CdCo2P2 (I4/mmm)

CdCo2P2 was derived from MgCo2P2 (I4/mmm) by replacing Mg by Cd.

How was it computed?
The geometry is from r2SCAN (our DFT code, 500 eV cutoff) under symmetry constraints. Values from the hybrid HSE06 (our DFT code) and PBEsol (our DFT code) follow a separate relaxation.

Computing times, on virtual CPUs of a shared AMD EPYC server
Method | k-points | One run
r2SCAN (our DFT code) | 10×10×10 | 36 s on 1 CPU
r2SCAN (VASP) | 10×10×10 | not given
PBEsol (our DFT code) | 10×10×10 | 29 s on 1 CPU
r2SCAN+rVV10 (our DFT code) | 10×10×10 | 26 s on 1 CPU
HSE06 (our DFT code) | 8×8×8 | 31 s on 4 CPUs
PBEsol+DMFT (w2dynamics) | 12×12×12 | not given
One run is the wall time to compute the 5-atom cell from scratch, at fixed geometry with those k-points, plus any analysis of its bands, orbitals and charges, which differs between methods. DMFT's k-points and times are for primitive cells, which can have fewer atoms, and one run covers its bands and all the iterations of its loop.

The properties listed below are for a state with no moment on Co. The formation energy's elemental references include orthorhombic P. HSE06 tends to make a metal's bands too wide and its moments too large, so a GGA is often nearer to measurement. The density of states is a broadened average over interpolated bands, and can be 20% or more from the value at the Fermi level itself.

Where are the atoms?
data_CdCo2P2
_symmetry_space_group_name_H-M 'I4/mmm'
_symmetry_Int_Tables_number 139
_cell_length_a 3.867
_cell_length_b 3.867
_cell_length_c 8.829
_cell_angle_alpha 90
_cell_angle_beta 90
_cell_angle_gamma 90
loop_
_atom_site_label
_atom_site_fract_x
_atom_site_fract_y
_atom_site_fract_z
Cd1 0 0 0
P1 0 0 0.374
Co1 0 0.5 0.25

What does the calculation predict?
Property | Method and value
Formation energy (eV/atom) | r2SCAN gives −0.261, HSE06 gives −0.108, PBEsol gives −0.411
Volume per atom (Å³) | r2SCAN gives 13.20, HSE06 gives 12.88, PBEsol gives 13.00
Bulk modulus (GPa) | HSE06 gives 179
Density of states at E_F (states/eV per atom) | r2SCAN gives 0.61, HSE06 gives 0.29, PBEsol gives 0.61
Shear modulus (GPa) | HSE06 gives 60
Debye temperature from elasticity (K) | HSE06 gives 404

It has no band gap in r2SCAN, and the states at the Fermi level are mainly Co d. It has none in HSE06 either. The machine-learned potential SevenNet-l3i5 disagrees on the shear modulus, giving 34 GPa. Dynamical mean-field theory (PBEsol+DMFT in w2dynamics; U = 7.3 eV and J = 0.88 eV on Co d; a static U of 2 eV on P p) describes the paramagnet at 600 K. Such results depend on U and J, and some true Mott insulators stay metals. The paramagnet is a Fermi liquid. It has a mass enhancement of 1.4 and no large unscreened d moment.

What is known of its stability?
At 0 K, r2SCAN finds no imaginary vibration at the zone centre, though PBEsol finds almost no stiffness against one strain.